Relaxed structures: Co2PdNi

In Co2PdNi, every Pd atom was replaced by Al or Pt. Each began in the structure of Co2PdNi, and the atoms and the lattice relaxed within its symmetry.

Co2AlNi (Pmmm), spin-polarized, relaxed in PBE (VASP) (doubtful):
{"group": "Pmmm", "cell": {"a": 2.601, "b": 3.435, "c": 5.108}, "sites": [["Al", "1f", 0.5, 0.5, 0], ["Co", "2q", 0, 0, 0.2579], ["Ni", "1h", 0.5, 0.5, 0.5]]}
